Relaxed structures from a DFT study of interstitial Cl in ZrO2 (Pca21)

They can include metastable forms and reference structures, such as a clean host or a free molecule. Learned potentials proposed many of the starting structures, and made any amorphous part.

A periodic cell (ClO64Zr32, charge -1), relaxed in r2SCAN:
97
Lattice="10.5722 0 0 5.2861 -10.1442 0 5.2861 0 -10.1948" pbc="T T T"
Zr 13.322 -6.25 -10.15
Zr 10.66 -3.914 -10.193
Zr 15.972 -3.84 -10.194
Zr 18.55 -6.457 -10.097
O 18.072 -8.447 -9.65
O 14.593 -9.938 -8.99
O 19.98 -10.033 -8.922
O 11.903 -5.258 -8.897
O 17.147 -5.349 -8.868
O 9.261 -4.893 -8.908
O 14.489 -4.727 -8.901
O 11.874 -0.386 -8.901
O 6.692 -0.201 -8.942
O 11.205 -7.975 -8.351
O 5.955 -2.964 -8.308
O 11.164 -2.937 -8.313
O 8.587 -2.176 -8.342
O 13.881 -2.145 -8.297
O 13.815 -7.101 -8.242
O 8.562 -7.112 -8.04
Cl 16.178 -8.173 -7.835
Zr 18.476 -9.029 -7.665
Zr 13.024 -8.935 -7.689
Zr 10.388 -6.222 -7.6
Zr 7.765 -3.926 -7.641
Zr 12.926 -3.813 -7.639
Zr 5.156 -1.232 -7.634
Zr 10.363 -1.175 -7.64
Zr 15.522 -5.884 -7.531
O 9.213 -9.988 -6.399
O 14.429 -9.935 -6.397
O 6.554 -0.198 -6.425
O 11.845 -0.194 -6.366
O 6.49 -5.21 -6.305
O 11.766 -5.235 -6.309
O 9.144 -4.838 -6.311
O 14.373 -4.733 -6.297
O 12.533 -7.958 -5.863
O 9.895 -7.227 -5.767
O 7.225 -2.867 -5.808
O 12.479 -2.86 -5.778
O 9.876 -2.169 -5.776
O 15.16 -7.082 -5.667
O 4.606 -2.151 -5.747
O 7.312 -8.007 -5.621
Zr 10.738 -8.978 -5.188
Zr 16.042 -8.888 -5.109
Zr 13.339 -6.249 -5.059
Zr 8.108 -1.177 -5.127
Zr 13.356 -1.166 -5.103
Zr 8.145 -6.254 -5.019
Zr 10.713 -3.884 -5.013
Zr 5.47 -3.837 -5.001
O 9.326 -9.94 -3.865
O 14.634 -9.937 -3.869
O 6.681 -0.212 -3.877
O 6.733 -5.252 -3.765
O 14.639 -4.85 -3.769
O 11.963 -0.176 -3.829
O 12.026 -5.254 -3.734
O 9.389 -4.897 -3.748
O 11.248 -7.972 -3.5
O 13.959 -7.275 -3.324
O 8.628 -2.185 -3.262
O 5.977 -7.953 -3.206
O 6.01 -2.882 -3.206
O 11.279 -2.855 -3.222
O 3.335 -2.169 -3.249
O 8.676 -7.243 -3.139
Zr 13.012 -8.941 -2.669
Zr 7.755 -8.949 -2.576
Zr 5.087 -1.167 -2.594
Zr 10.386 -1.146 -2.579
Zr 5.08 -6.236 -2.526
Zr 7.804 -3.902 -2.493
Zr 13.05 -3.881 -2.473
Zr 10.542 -6.388 -2.394
O 12.146 -7.514 -1.394
O 9.176 -9.941 -1.332
O 14.416 -9.917 -1.315
O 1.222 -0.188 -1.29
O 6.548 -0.168 -1.341
O 6.47 -5.258 -1.24
O 11.736 -5.111 -1.211
O 3.823 -4.925 -1.238
O 9.127 -4.926 -1.215
O 7.198 -7.966 -0.677
O 4.497 -7.282 -0.674
O 1.912 -2.84 -0.651
O 4.568 -2.182 -0.739
O 9.827 -2.159 -0.727
O 7.21 -2.886 -0.649
O 9.83 -7.277 -0.506
Zr 10.843 -9.006 -0.067
Zr 5.43 -8.982 -0.028
Zr 2.812 -1.139 -0.024
Zr 8.069 -1.143 -0.005

A periodic cell (ClO64Zr32, charge +1), relaxed in r2SCAN:
97
Lattice="10.5722 0 0 5.2861 -10.1442 0 5.2861 0 -10.1948" pbc="T T T"
Zr 13.294 -1.273 -10.172
Zr 10.588 -9.27 -10.106
O 9.841 -7.312 -10.121
Zr 18.574 -6.224 -10.126
Zr 13.552 -5.927 -10.14
O 14.619 -9.938 -8.969
O 6.658 -0.291 -8.951
O 19.812 -10.028 -8.861
O 11.997 -5.264 -8.922
O 17.268 -5.236 -8.907
O 9.337 -4.863 -8.922
O 14.677 -4.78 -8.9
O 11.949 -0.191 -8.941
O 16.565 -7.961 -8.391
O 11.289 -2.879 -8.422
O 8.644 -2.171 -8.389
O 13.919 -7.161 -8.279
O 6.018 -2.91 -8.32
O 13.902 -2.198 -8.303
O 11.205 -8.135 -8.145
O 8.534 -7.169 -8.144
Zr 13.056 -8.942 -7.673
Zr 10.406 -6.316 -7.651
Zr 10.404 -1.188 -7.685
Zr 18.317 -8.978 -7.625
Zr 15.721 -6.265 -7.632
Zr 7.814 -3.883 -7.634
Zr 13.022 -3.879 -7.607
Zr 5.134 -1.236 -7.609
O 9.182 -9.966 -6.369
O 14.456 -9.954 -6.393
O 6.553 -5.279 -6.382
O 11.788 -5.283 -6.381
O 9.186 -4.895 -6.366
O 14.464 -4.875 -6.387
O 6.557 -0.236 -6.377
O 11.807 -0.212 -6.409
O 7.261 -8.03 -5.78
O 12.572 -7.999 -5.802
O 15.22 -7.236 -5.813
O 7.261 -2.897 -5.806
O 12.509 -2.921 -5.801
O 4.608 -2.202 -5.803
O 9.891 -2.203 -5.838
O 9.93 -7.248 -5.749
Zr 10.802 -8.979 -5.136
Zr 16.023 -8.983 -5.131
Zr 8.139 -6.307 -5.137
Zr 13.393 -6.264 -5.149
Zr 5.492 -3.903 -5.148
Zr 10.729 -3.919 -5.094
Zr 8.124 -1.179 -5.117
Zr 13.404 -1.225 -5.146
O 9.389 -9.998 -3.881
O 6.743 -5.275 -3.878
O 14.652 -4.847 -3.867
O 11.989 -0.271 -3.9
O 14.68 -9.971 -3.805
O 12.025 -5.285 -3.832
O 9.363 -4.935 -3.827
O 6.758 -0.199 -3.822
O 6.097 -7.971 -3.364
O 13.965 -7.267 -3.387
O 6.022 -2.924 -3.277
O 3.358 -2.192 -3.271
O 8.672 -2.227 -3.288
O 11.32 -7.992 -3.241
O 8.678 -7.306 -3.248
O 11.295 -2.945 -3.228
Zr 7.832 -9.092 -2.764
Zr 5.199 -6.225 -2.737
Zr 13.126 -8.942 -2.552
Zr 10.457 -6.283 -2.566
Zr 7.792 -3.909 -2.612
Zr 13.102 -3.928 -2.571
Zr 5.171 -1.207 -2.581
Zr 10.419 -1.238 -2.563
O 9.193 -9.981 -1.35
O 4.787 -7.738 -1.327
O 6.579 -5.348 -1.309
O 11.846 -5.268 -1.279
O 3.927 -5.064 -1.3
O 9.269 -4.757 -1.306
O 1.259 -0.234 -1.349
O 6.505 -0.215 -1.274
O 14.367 -10.104 -1.249
O 4.607 -2.243 -0.757
O 12.579 -7.971 -0.715
O 9.934 -7.159 -0.668
O 7.258 -2.988 -0.727
O 2.015 -2.926 -0.711
O 9.926 -2.135 -0.625
Cl 7.409 -8.101 -0.437
Zr 10.759 -8.959 -0.037
Zr 5.44 -3.958 -0.036
Zr 10.822 -3.829 -0.019
Zr 2.855 -1.194 -0.047

A periodic cell (ClO64Zr32, charge +1), relaxed in r2SCAN:
97
Lattice="10.5722 0 0 5.2861 -10.1442 0 5.2861 0 -10.1948" pbc="T T T"
Zr 13.331 -6.25 -10.154
Zr 15.978 -3.857 -10.19
Zr 8.027 -1.199 -10.181
O 17.697 -8.032 -10.107
Zr 18.673 -6.169 -10.067
O 14.556 -9.978 -8.951
O 19.931 -9.953 -8.913
O 11.926 -5.243 -8.891
O 9.302 -4.85 -8.87
O 14.513 -4.734 -8.89
O 6.668 -0.184 -8.919
O 11.945 -0.217 -8.925
O 17.186 -5.269 -8.835
O 11.24 -7.958 -8.335
O 13.848 -7.139 -8.283
O 5.959 -2.911 -8.323
O 11.222 -2.878 -8.344
O 8.585 -2.168 -8.31
O 13.874 -2.114 -8.304
O 8.589 -7.212 -8.191
Cl 16.274 -8.132 -7.943
Zr 18.521 -9.055 -7.596
Zr 13.008 -8.933 -7.645
Zr 10.398 -6.241 -7.593
Zr 7.753 -3.873 -7.58
Zr 12.949 -3.814 -7.63
Zr 5.142 -1.212 -7.63
Zr 10.395 -1.171 -7.628
Zr 15.527 -5.892 -7.517
O 14.453 -9.928 -6.387
O 6.534 -0.189 -6.396
O 11.848 -0.221 -6.36
O 9.203 -9.992 -6.342
O 6.47 -5.214 -6.284
O 11.763 -5.248 -6.321
O 9.126 -4.877 -6.306
O 14.367 -4.759 -6.288
O 12.522 -7.977 -5.804
O 9.88 -7.26 -5.78
O 7.208 -2.881 -5.772
O 12.472 -2.884 -5.769
O 4.595 -2.169 -5.758
O 9.866 -2.194 -5.817
O 7.308 -8.025 -5.67
O 15.151 -7.127 -5.701
Zr 10.733 -8.973 -5.106
Zr 16.041 -8.907 -5.125
Zr 8.113 -1.195 -5.141
Zr 13.357 -1.202 -5.069
Zr 8.103 -6.27 -5.028
Zr 13.349 -6.267 -5.046
Zr 10.708 -3.901 -5.039
Zr 5.438 -3.848 -4.979
O 14.649 -9.976 -3.869
O 6.677 -0.27 -3.874
O 9.326 -9.96 -3.819
O 6.72 -5.264 -3.757
O 14.62 -4.892 -3.757
O 11.963 -0.194 -3.816
O 11.992 -5.279 -3.75
O 9.378 -4.916 -3.748
O 11.269 -8 -3.352
O 13.943 -7.305 -3.308
O 8.629 -2.196 -3.267
O 5.965 -7.963 -3.226
O 8.651 -7.258 -3.193
O 5.986 -2.915 -3.178
O 11.272 -2.88 -3.232
O 3.341 -2.206 -3.245
Zr 13.088 -9.06 -2.721
Zr 7.729 -8.957 -2.578
Zr 5.091 -1.201 -2.57
Zr 10.4 -1.182 -2.556
Zr 5.096 -6.261 -2.506
Zr 10.463 -6.325 -2.474
Zr 7.794 -3.907 -2.502
Zr 13.03 -3.903 -2.51
O 9.087 -9.998 -1.312
O 14.395 -9.911 -1.287
O 12.555 -7.571 -1.304
O 1.188 -0.185 -1.27
O 6.507 -0.12 -1.334
O 6.492 -5.257 -1.234
O 11.752 -5.179 -1.205
O 9.138 -4.923 -1.213
O 3.86 -4.846 -1.229
O 7.217 -7.963 -0.688
O 9.874 -7.314 -0.651
O 1.911 -2.881 -0.677
O 7.215 -2.871 -0.676
O 9.838 -2.161 -0.705
O 4.582 -2.135 -0.674
O 4.558 -7.217 -0.62
Zr 10.573 -9.126 -0.096
Zr 5.439 -8.946 -0.011
Zr 5.427 -3.874 -0.002
Zr 8.066 -1.159 -0.002

A periodic cell (ClO64Zr32, atomic moments summing to 0.9 μB), relaxed in r2SCAN:
97
Lattice="10.5722 0 0 5.2861 -10.1442 0 5.2861 0 -10.1948" pbc="T T T"
Zr 13.29 -1.285 -10.165
Zr 10.491 -9.087 -10.117
Zr 18.656 -6.243 -10.095
Zr 13.545 -5.921 -10.144
O 9.979 -7.099 -9.838
O 14.601 -9.927 -8.977
O 6.63 -0.247 -8.975
O 19.781 -9.977 -8.873
O 12.007 -5.234 -8.934
O 17.281 -5.247 -8.922
O 9.313 -4.781 -8.901
O 14.684 -4.776 -8.909
O 11.927 -0.205 -8.94
O 16.531 -7.991 -8.367
O 11.294 -2.867 -8.426
O 8.616 -2.14 -8.38
O 13.901 -7.153 -8.287
O 6.023 -2.899 -8.339
O 13.907 -2.178 -8.301
O 11.199 -8.171 -8.048
O 8.444 -7.122 -8.008
Zr 13.053 -8.952 -7.67
Zr 10.376 -6.33 -7.687
Zr 5.144 -1.197 -7.651
Zr 10.388 -1.19 -7.694
Zr 18.296 -8.989 -7.614
Zr 15.726 -6.269 -7.647
Zr 7.805 -3.875 -7.632
Zr 13.025 -3.871 -7.615
O 9.192 -9.972 -6.375
O 14.457 -9.962 -6.387
O 6.544 -5.276 -6.389
O 11.786 -5.286 -6.413
O 9.185 -4.9 -6.365
O 14.47 -4.87 -6.401
O 6.566 -0.256 -6.373
O 11.807 -0.228 -6.415
O 7.27 -8.065 -5.758
O 12.591 -8.016 -5.788
O 15.225 -7.249 -5.843
O 7.269 -2.908 -5.786
O 12.517 -2.932 -5.801
O 4.622 -2.209 -5.83
O 9.895 -2.213 -5.848
O 9.95 -7.246 -5.718
Zr 13.391 -6.259 -5.186
Zr 13.426 -1.237 -5.155
Zr 10.827 -8.977 -5.128
Zr 16.027 -8.994 -5.138
Zr 8.141 -6.326 -5.149
Zr 5.49 -3.909 -5.143
Zr 10.727 -3.933 -5.109
Zr 8.128 -1.185 -5.1
O 9.407 -10.008 -3.883
O 6.746 -5.29 -3.883
O 12.023 -5.29 -3.858
O 14.659 -4.869 -3.869
O 12.005 -0.292 -3.908
O 14.708 -9.975 -3.788
O 9.363 -4.944 -3.835
O 6.785 -0.194 -3.81
O 13.939 -7.253 -3.457
O 6.142 -7.96 -3.42
O 6.026 -2.923 -3.277
O 3.376 -2.208 -3.288
O 8.681 -2.242 -3.291
O 11.345 -8.002 -3.195
O 8.697 -7.319 -3.247
O 11.299 -2.957 -3.234
Zr 7.83 -9.105 -2.781
Zr 5.177 -6.276 -2.713
Zr 10.464 -6.291 -2.572
Zr 7.79 -3.927 -2.627
Zr 13.103 -3.942 -2.587
Zr 5.183 -1.202 -2.569
Zr 13.191 -8.908 -2.505
Zr 10.432 -1.249 -2.533
O 15.186 -7.896 -1.536
O 9.18 -9.981 -1.352
O 1.236 -0.194 -1.355
O 6.583 -5.356 -1.319
O 11.874 -5.288 -1.293
O 3.937 -5.047 -1.301
O 9.275 -4.773 -1.316
O 6.5 -0.207 -1.267
O 9.064 -0.026 -1.24
O 9.942 -7.162 -0.659
O 7.252 -2.993 -0.739
O 2.008 -2.906 -0.743
O 4.605 -2.232 -0.746
O 12.616 -7.995 -0.624
O 9.914 -2.184 -0.63
Cl 7.389 -8.077 -0.47
Zr 10.755 -8.963 -0.034
Zr 5.435 -3.959 -0.046
Zr 10.845 -3.855 -0.034
Zr 2.812 -1.167 -0.048

A periodic cell (ClO64Zr32, charge +2, atomic moments summing to 0.9 μB), relaxed in r2SCAN:
97
Lattice="10.5722 0 0 5.2861 -10.1442 0 5.2861 0 -10.1948" pbc="T T T"
O 17.711 -7.983 -10.188
Zr 15.982 -3.868 -10.193
Zr 8.006 -1.217 -10.171
Zr 13.357 -1.158 -10.191
Zr 13.33 -6.255 -10.145
Zr 18.714 -6.05 -10.035
O 14.536 -9.982 -8.949
O 19.919 -9.94 -8.915
O 11.93 -5.239 -8.89
O 9.316 -4.818 -8.854
O 14.518 -4.735 -8.89
O 6.657 -0.18 -8.918
O 11.942 -0.195 -8.948
O 17.197 -5.244 -8.825
O 11.237 -7.957 -8.332
O 13.835 -7.138 -8.274
O 5.956 -2.899 -8.331
O 11.232 -2.867 -8.343
O 8.577 -2.157 -8.299
O 13.869 -2.104 -8.3
O 8.593 -7.216 -8.222
Cl 16.291 -8.111 -8.006
Zr 18.524 -9.053 -7.582
Zr 13.003 -8.934 -7.638
Zr 10.409 -6.245 -7.583
Zr 7.746 -3.849 -7.554
Zr 12.952 -3.809 -7.626
Zr 5.141 -1.206 -7.63
Zr 10.397 -1.164 -7.636
Zr 15.523 -5.889 -7.511
O 14.46 -9.921 -6.395
O 6.53 -0.184 -6.392
O 11.853 -0.221 -6.373
O 9.212 -9.979 -6.331
O 11.767 -5.254 -6.32
O 6.462 -5.209 -6.278
O 9.122 -4.886 -6.31
O 14.364 -4.759 -6.282
O 12.517 -7.993 -5.768
O 9.883 -7.258 -5.764
O 7.194 -2.886 -5.759
O 12.467 -2.886 -5.763
O 4.591 -2.166 -5.757
O 9.859 -2.198 -5.83
O 7.302 -8.022 -5.682
O 15.151 -7.135 -5.707
Zr 8.115 -1.203 -5.159
Zr 10.727 -8.977 -5.085
Zr 16.042 -8.91 -5.133
Zr 10.704 -3.9 -5.056
Zr 13.355 -1.204 -5.071
Zr 8.081 -6.26 -5.041
Zr 13.351 -6.277 -5.039
Zr 5.418 -3.852 -4.973
O 14.65 -9.995 -3.884
O 6.667 -0.284 -3.888
O 9.323 -9.96 -3.809
O 6.703 -5.273 -3.755
O 11.966 -5.29 -3.755
O 9.347 -4.896 -3.762
O 11.959 -0.203 -3.818
O 14.603 -4.907 -3.748
O 11.281 -8.003 -3.251
O 13.947 -7.326 -3.299
O 8.618 -2.188 -3.264
O 5.963 -7.97 -3.232
O 8.64 -7.258 -3.21
O 5.974 -2.926 -3.169
O 11.264 -2.902 -3.227
O 3.337 -2.216 -3.247
Zr 13.102 -9.109 -2.762
Zr 7.716 -8.963 -2.583
Zr 5.082 -1.214 -2.568
Zr 10.404 -1.198 -2.554
Zr 5.105 -6.263 -2.504
Zr 10.406 -6.283 -2.51
Zr 7.784 -3.903 -2.509
Zr 13.023 -3.912 -2.522
O 9.064 -10.012 -1.311
O 14.394 -9.909 -1.293
O 1.183 -0.194 -1.266
O 6.505 -0.104 -1.348
O 12.748 -7.6 -1.248
O 6.503 -5.261 -1.229
O 11.778 -5.247 -1.198
O 9.148 -4.928 -1.22
O 3.88 -4.815 -1.22
O 7.217 -7.964 -0.69
O 9.903 -7.33 -0.664
O 1.917 -2.916 -0.677
O 7.222 -2.868 -0.68
O 9.845 -2.164 -0.7
O 4.589 -2.114 -0.657
O 4.554 -7.205 -0.616
Zr 10.526 -9.169 -0.117
Zr 5.443 -8.949 -0.008
Zr 5.455 -3.854 -0.004

A periodic cell (ClO64Zr32, charge -3, atomic moments summing to 1.5 μB), relaxed in r2SCAN:
97
Lattice="10.5722 0 0 5.2861 -10.1442 0 5.2861 0 -10.1948" pbc="T T T"
Zr 13.52 -5.984 -10.153
Zr 18.839 -6.379 -10.094
Zr 10.298 -8.725 -9.984
O 10.275 -6.664 -9.682
O 14.579 -9.934 -8.973
O 6.608 -0.229 -8.994
O 11.921 -0.221 -8.971
O 19.766 -10.012 -8.852
O 17.296 -5.311 -8.948
O 12.08 -5.158 -8.883
O 14.708 -4.808 -8.924
O 9.273 -4.659 -8.866
O 16.522 -8.015 -8.366
O 6.016 -2.914 -8.364
O 11.302 -2.846 -8.398
O 13.88 -7.184 -8.312
O 13.928 -2.188 -8.346
O 8.584 -2.107 -8.315
O 11.141 -8.178 -7.976
O 8.461 -7.113 -7.955
Zr 13.019 -8.979 -7.695
Zr 10.376 -6.259 -7.65
Zr 15.745 -6.273 -7.692
Zr 7.773 -3.89 -7.658
Zr 5.162 -1.179 -7.702
Zr 10.38 -1.191 -7.699
Zr 18.293 -8.986 -7.64
Zr 13.066 -3.845 -7.619
O 9.199 -9.972 -6.379
O 14.447 -9.948 -6.381
O 6.543 -5.287 -6.396
O 11.799 -5.254 -6.391
O 14.487 -4.87 -6.416
O 6.574 -0.277 -6.384
O 11.805 -0.215 -6.438
O 9.183 -4.877 -6.341
O 15.237 -7.253 -5.894
O 4.621 -2.228 -5.866
O 12.582 -8.015 -5.822
O 7.266 -2.916 -5.78
O 12.526 -2.917 -5.797
O 9.916 -2.198 -5.825
O 7.259 -8.067 -5.741
O 9.948 -7.237 -5.668
Zr 13.4 -6.259 -5.228
Zr 13.443 -1.229 -5.166
Zr 10.84 -8.985 -5.138
Zr 16.01 -8.984 -5.13
Zr 8.141 -6.332 -5.131
Zr 5.498 -3.917 -5.139
Zr 10.736 -3.918 -5.08
Zr 8.134 -1.195 -5.087
O 12 -0.292 -3.958
O 9.41 -10.025 -3.889
O 6.744 -5.305 -3.88
O 12.039 -5.299 -3.867
O 14.656 -4.9 -3.881
O 14.705 -9.998 -3.787
O 9.377 -4.959 -3.823
O 6.764 -0.222 -3.825
O 13.964 -7.314 -3.588
O 6.092 -8.007 -3.351
O 6.018 -2.942 -3.289
O 8.679 -2.263 -3.295
O 3.388 -2.226 -3.307
O 11.355 -8.008 -3.247
O 8.676 -7.335 -3.244
O 11.306 -2.957 -3.222
Zr 7.821 -9.146 -2.772
Zr 5.109 -6.322 -2.668
Zr 10.465 -6.316 -2.561
Zr 13.106 -3.953 -2.574
Zr 7.786 -3.949 -2.602
Zr 5.198 -1.22 -2.567
Zr 13.204 -8.858 -2.457
Zr 10.446 -1.227 -2.499
O 9.245 -9.969 -1.354
O 14.781 -7.705 -1.425
O 1.429 -0.4 -1.446
O 6.616 -5.392 -1.314
O 11.884 -5.319 -1.327
O 3.967 -4.975 -1.317
O 9.285 -4.799 -1.319
O 6.543 -0.238 -1.293
O 14.408 -10.131 -1.222
O 7.24 -2.979 -0.759
O 12.422 -7.989 -0.686
O 9.88 -7.202 -0.692
O 2.036 -2.966 -0.706
O 4.618 -2.235 -0.726
O 9.918 -2.229 -0.66
Cl 7.277 -8.127 -0.523
Zr 10.74 -8.99 -0.057
Zr 10.872 -3.926 -0.055
Zr 2.814 -1.177 -0.053
Zr 5.461 -4.018 -0.022
Zr 8.046 -1.271 -0.006

A periodic cell (ClO64Zr32, charge -2, atomic moments summing to 0.7 μB), relaxed in r2SCAN:
97
Lattice="10.5722 0 0 5.2861 -10.1442 0 5.2861 0 -10.1948" pbc="T T T"
Zr 13.532 -5.937 -10.153
Zr 13.316 -1.281 -10.188
Zr 18.865 -6.418 -10.085
Zr 10.339 -8.814 -10.044
O 10.29 -6.737 -9.685
O 14.586 -9.931 -8.97
O 17.318 -5.302 -8.965
O 6.625 -0.235 -8.977
O 11.93 -0.208 -8.965
O 19.792 -10.017 -8.851
O 12.093 -5.133 -8.917
O 14.721 -4.797 -8.929
O 9.304 -4.692 -8.869
O 16.531 -8.014 -8.366
O 6.033 -2.913 -8.367
O 11.307 -2.84 -8.402
O 13.887 -7.162 -8.296
O 13.932 -2.182 -8.327
O 8.596 -2.119 -8.346
O 11.147 -8.214 -7.981
O 8.461 -7.117 -7.951
Zr 13.032 -8.973 -7.684
Zr 10.388 -6.295 -7.662
Zr 15.758 -6.275 -7.694
Zr 7.792 -3.901 -7.663
Zr 5.172 -1.187 -7.684
Zr 10.384 -1.188 -7.7
Zr 18.308 -8.994 -7.635
Zr 13.067 -3.84 -7.611
O 9.207 -9.976 -6.373
O 14.453 -9.954 -6.379
O 6.551 -5.286 -6.406
O 11.808 -5.266 -6.413
O 14.497 -4.869 -6.422
O 6.583 -0.281 -6.377
O 11.812 -0.224 -6.428
O 9.193 -4.888 -6.349
O 15.247 -7.252 -5.879
O 12.585 -8.017 -5.818
O 7.272 -2.925 -5.777
O 12.526 -2.926 -5.789
O 4.626 -2.227 -5.848
O 9.908 -2.205 -5.835
O 7.269 -8.078 -5.725
O 9.953 -7.243 -5.67
Zr 13.404 -6.26 -5.235
Zr 13.442 -1.234 -5.16
Zr 10.837 -8.991 -5.141
Zr 16.012 -8.993 -5.128
Zr 8.146 -6.334 -5.144
Zr 5.499 -3.926 -5.146
Zr 10.733 -3.927 -5.099
Zr 8.133 -1.197 -5.087
O 9.406 -10.016 -3.88
O 6.733 -5.317 -3.885
O 12.034 -5.298 -3.883
O 14.654 -4.901 -3.882
O 12.011 -0.295 -3.93
O 14.712 -10.004 -3.784
O 9.371 -4.957 -3.827
O 6.77 -0.215 -3.823
O 13.951 -7.305 -3.578
O 6.09 -8.01 -3.338
O 6.017 -2.946 -3.282
O 8.672 -2.26 -3.286
O 3.382 -2.221 -3.298
O 11.338 -8.006 -3.242
O 8.67 -7.326 -3.234
O 11.297 -2.955 -3.234
Zr 7.813 -9.124 -2.768
Zr 5.096 -6.328 -2.676
Zr 10.468 -6.311 -2.566
Zr 7.782 -3.951 -2.626
Zr 13.1 -3.96 -2.588
Zr 5.185 -1.224 -2.563
Zr 13.189 -8.867 -2.469
Zr 10.434 -1.241 -2.498
O 9.188 -9.987 -1.352
O 14.797 -7.731 -1.433
O 1.28 -0.241 -1.383
O 6.603 -5.366 -1.328
O 11.874 -5.294 -1.341
O 3.965 -4.991 -1.319
O 9.273 -4.784 -1.319
O 6.504 -0.234 -1.284
O 9.072 0 -1.226
O 7.244 -2.986 -0.755
O 2.016 -2.913 -0.752
O 12.418 -7.982 -0.699
O 9.879 -7.181 -0.675
O 4.609 -2.232 -0.726
O 9.913 -2.22 -0.647
Cl 7.331 -8.094 -0.481
Zr 10.736 -8.98 -0.052
Zr 10.883 -3.913 -0.057
Zr 5.442 -3.994 -0.033
Zr 2.787 -1.163 -0.042
